Relaxed structures: RuRh3

Films of RuRh3 with (110) faces were cut to different thicknesses. Each has the bulk's composition, and bare surfaces. Indices refer to the conventional cell of the ordered crystal (P4/mmm). On the cubic axes of the simpler crystal in which Ru and Rh aren't told apart, (110) is of the type {100}. The in-plane lattice was held at the bulk's, and all atoms relaxed.

RuRh3 (P4/mmm), relaxed in PBEsol (Quantum ESPRESSO):
{"group": "P4/mmm", "cell": {"a": 2.667, "c": 7.576}, "sites": [["Rh", "1b", 0, 0, 0.5], ["Rh", "2h", 0.5, 0.5, 0.2461], ["Ru", "1a", 0, 0, 0]]}

The (110) surface of RuRh3 (P4/mmm), 3.8 Å film, relaxed in r2SCAN (VASP):
8
Lattice="7.621 0 0 0 3.7936 0 0 0 14.887" pbc="T T F"
Rh 3.811 1.897 6.535
Rh 1.93 0 6.56
Rh 5.691 0 6.56
Ru 0 1.897 6.69
Ru 0 0 8.197
Rh 1.93 1.897 8.327
Rh 5.691 1.897 8.327
Rh 3.811 0 8.352

The (110) surface of RuRh3 (P4/mmm), 3.8 Å film, relaxed in PBEsol (Quantum ESPRESSO):
8
Lattice="7.576 0 0 0 3.772 0 0 0 14.887" pbc="T T F"
Rh 3.788 1.886 6.544
Rh 1.909 0 6.566
Rh 5.667 0 6.566
Ru 0 1.886 6.68
Ru 0 0 8.207
Rh 3.788 0 8.343
Rh 1.909 1.886 8.321
Rh 5.667 1.886 8.321

The (110) surface of RuRh3 (P4/mmm), 5.7 Å film, relaxed in r2SCAN (VASP):
12
Lattice="7.621 0 0 0 3.7936 0 0 0 16.774" pbc="T T F"
Rh 3.811 1.897 6.548
Rh 1.88 0 6.562
Rh 5.741 0 6.562
Ru 0 1.897 6.59
Ru 0 0 8.387
Rh 3.811 0 8.387
Rh 1.862 1.897 8.387
Rh 5.759 1.897 8.387
Rh 1.88 0 10.212
Rh 5.741 0 10.212
Ru 0 1.897 10.184
Rh 3.811 1.897 10.226

The (110) surface of RuRh3 (P4/mmm), 5.7 Å film, relaxed in PBEsol (Quantum ESPRESSO):
12
Lattice="7.576 0 0 0 3.772 0 0 0 16.774" pbc="T T F"
Rh 1.869 0 6.571
Rh 5.707 0 6.571
Ru 0 1.886 6.599
Rh 3.788 1.886 6.557
Ru 0 0 8.387
Rh 3.788 0 8.387
Rh 1.854 1.886 8.387
Rh 5.722 1.886 8.387
Rh 1.869 0 10.203
Rh 5.707 0 10.203
Ru 0 1.886 10.175
Rh 3.788 1.886 10.217

The (110) surface of RuRh3 (P4/mmm), 7.5 Å film, relaxed in r2SCAN (VASP):
16
Lattice="7.621 0 0 0 3.7936 0 0 0 18.661" pbc="T T F"
Rh 1.902 0 6.545
Rh 5.719 0 6.545
Rh 3.811 1.897 6.529
Ru 0 1.897 6.591
Ru 0 0 8.26
Rh 3.811 0 8.388
Rh 1.865 1.897 8.376
Rh 5.756 1.897 8.376
Rh 1.865 0 10.285
Rh 5.756 0 10.285
Rh 3.811 1.897 10.273
Ru 0 1.897 10.401
Ru 0 0 12.07
Rh 3.811 0 12.132
Rh 1.902 1.897 12.116
Rh 5.719 1.897 12.116

The (110) surface of RuRh3 (P4/mmm), 7.5 Å film, relaxed in PBEsol (Quantum ESPRESSO):
16
Lattice="7.576 0 0 0 3.772 0 0 0 18.661" pbc="T T F"
Rh 3.788 1.886 6.544
Rh 1.884 0 6.562
Rh 5.692 0 6.562
Ru 0 1.886 6.609
Ru 0 0 8.288
Rh 3.788 0 8.384
Rh 1.858 1.886 8.38
Rh 5.718 1.886 8.38
Rh 1.858 0 10.281
Rh 5.718 0 10.281
Rh 3.788 1.886 10.277
Ru 0 1.886 10.373
Ru 0 0 12.052
Rh 3.788 0 12.117
Rh 1.884 1.886 12.099
Rh 5.692 1.886 12.099
